Tetragonal CuGa2AsTe2 from first principles

The starting structure is a calculated one, made by putting other elements into a structure from the Materials Project or the Crystallography Open Database and relaxing it with the learned potential PET-OMat.

Structure relaxed by r2SCAN in our DFT code. Also run on that structure: the hybrid HSE06 (our DFT code) and r2SCAN+rVV10+SOC (our DFT code). Relaxed separately: PBEsol (our DFT code).

Computing times, on virtual CPUs of a shared AMD EPYC server
Method | k-points | One run
r2SCAN (our DFT code) | 6×6×6 | 56 s on 1 CPU
r2SCAN (VASP) | 6×6×6 | not given
PBEsol (our DFT code) | 6×6×6 | 39 s on 1 CPU
r2SCAN+rVV10+SOC (our DFT code) | 6×6×6 | 71 s on 2 CPUs
MS0 (VASP) | 6×6×6 | not given
HSE06 (our DFT code) | 3×3×3 | 48 s on 1 CPU
HSE12s (VASP) | 3×3×3 | not given
HSE06 (VASP) | 3×3×3 | not given
One run is the wall time to compute the 6-atom cell from scratch, at fixed geometry with those k-points, plus any analysis of its bands, orbitals and charges, which differs between methods.

The crystal is tetragonal (I-4m2). Its primitive cell in extended XYZ format, in Å:
6
Lattice="0 -4.1618 0 -4.1618 0 0 2.0809 -2.0809 -8.9153" pbc="T T T"
Cu 0 0 0
Ga -2.081 -2.081 -3.093
Ga 0 -4.162 -5.823
As 0 -2.081 -4.458
Te -2.081 -4.162 -7.45
Te -2.081 -4.162 -1.465

Ga has 2 As at 2.49 and 2 Te at 2.64 Å; Cu has 4 Te at 2.54 Å.

Property | Method and value
Band gap (eV) | r2SCAN gives 0.34, HSE06 gives 0.93, PBEsol gives 0.00, r2SCAN+rVV10+SOC gives 0.19
Formation energy (eV/atom) | r2SCAN gives −0.365, PBEsol gives −0.246
Volume per atom (Å³) | r2SCAN gives 25.74, PBEsol gives 25.37
Bulk modulus (GPa) | PBEsol gives 59
Harmonic-mean electron mass (m_e) | r2SCAN gives 0.044
Harmonic-mean hole mass (m_e) | r2SCAN gives 0.11
Shear modulus (GPa) | PBEsol gives 29
Debye temperature from elasticity (K) | PBEsol gives 254
Highest TO phonon at Γ (cm⁻¹) | PBEsol gives 245

In r2SCAN the gap is direct; the valence edge is mainly Te p and Cu d.

At 0 K, PBEsol finds no imaginary vibration at the zone centre.